CaAg5 (P6/mmm)

This crystal was derived from SrCu5 (P6/mmm) by replacing Cu by Ag, then replacing Sr by Ca.

How was it computed?
The geometry is from PBEsol (VASP, 450 eV cutoff) under symmetry constraints. Values from the machine-learned potential MACE-MPA-0 follow a separate relaxation.

Computing times, on virtual CPUs of a shared server
Method | k-points | One run
PBEsol (VASP) | 8×8×9 | 2.1 min on 1 CPU
MACE-MPA-0 | n/a | under 1 s on 1 CPU
One run is the wall time to compute the 6-atom cell from scratch, at fixed geometry with those k-points, plus any analysis of its bands, orbitals and charges, which differs between methods.

The density of states is a broadened average over interpolated bands, and can be 20% or more from the value at the Fermi level itself.

Where are the atoms?
data_CaAg5
_symmetry_space_group_name_H-M 'P6/mmm'
_symmetry_Int_Tables_number 191
_cell_length_a 5.507
_cell_length_b 5.507
_cell_length_c 4.589
_cell_angle_alpha 90
_cell_angle_beta 90
_cell_angle_gamma 120
loop_
_atom_site_label
_atom_site_fract_x
_atom_site_fract_y
_atom_site_fract_z
Ag1 0 0.5 0.5
Ag2 0.3333 0.6667 0
Ca1 0 0 0

What is known of its stability?
At 0 K, local-orbital AM05 in the program SIESTA finds no imaginary vibration at the zone centre.

What does the calculation predict?
Property | Method and value
Formation energy (eV/atom) | PBEsol gives −0.157, MACE-MPA-0 gives −0.173
Volume per atom (Å³) | PBEsol gives 20.09, MACE-MPA-0 gives 21.72
Bulk modulus (GPa) | MACE-MPA-0 gives 59
Density of states at E_F (states/eV per atom) | PBEsol gives 0.40
Highest phonon at Γ (cm⁻¹) | MACE-MPA-0 gives 185

It has no band gap in PBEsol, and the states at the Fermi level are mainly Ag p and Ag d.